Orthorhombic Mg2Sn3O5 from first principles

This crystal was modelled from Mg2Zn3O5 (Imm2; itself made from ZnO by substitution) by replacing Zn by Sn.

How was it computed?
VASP relaxed the cell in PBEsol, with PBE PAW potentials (O, Mg, Sn_d), a 520 eV cutoff, Gaussian smearing of 0.1 eV. That geometry also served for r2SCAN (VASP). A copy was also relaxed with the machine-learned potential SevenNet-0.

Computing times, on virtual CPUs of a shared server
Method | k-points | One run
PBEsol (VASP) | 10×10×10 | 2.1 min on 8 CPUs
r2SCAN (VASP) | 10×10×10 | 11 min on 16 CPUs
SevenNet-0 | n/a | under 1 s on 1 CPU
One run is the wall time to compute the 10-atom cell from scratch, at fixed geometry with those k-points, plus any analysis of its bands, orbitals and charges, which differs between methods.

An atom moved by 1.4 Å as the cell relaxed, so its bonds may not be those that it was built with. A machine-learned potential finds that this structure, once disturbed, distorts and gains at least 25 meV per atom. In PBEsol, the valence edge lies off the points of symmetry and was only roughly located, which at times puts the hole mass 10% or more off.

What does the calculation predict?
Band gap (eV): PBEsol gives 1.23, r2SCAN gives 1.56
Formation energy (eV/atom): PBEsol gives −1.755, SevenNet-0 gives −1.725
Volume per atom (Å³): PBEsol gives 16.22, SevenNet-0 gives 17.36
Harmonic-mean electron mass (m_e): PBEsol gives 0.621
Harmonic-mean hole mass (m_e): PBEsol gives 0.70

In PBEsol the gap is indirect; the valence edge is mainly Sn s, O p and Sn p; the conduction edge is mainly Sn p.

What is known of its stability?
At 0 K, SevenNet-0 finds it unstable, with imaginary vibration at the zone centre (down to 39i cm⁻¹).

Where are the atoms?
data_Mg2Sn3O5
_symmetry_space_group_name_H-M 'Imm2'
_symmetry_Int_Tables_number 44
_cell_length_a 3.25
_cell_length_b 18.818
_cell_length_c 5.305
_cell_angle_alpha 90
_cell_angle_beta 90
_cell_angle_gamma 90
loop_
_atom_site_label
_atom_site_fract_x
_atom_site_fract_y
_atom_site_fract_z
O1 0.5 0 0.3983
O2 0 0.1254 0.6914
O3 0 0.3723 0.6555
Mg1 0 0.3985 0.0213
Sn1 0 0 0.1115
Sn2 0 0.1896 0.0018

Mg has 4 O at 1.91 to 2.02 Å.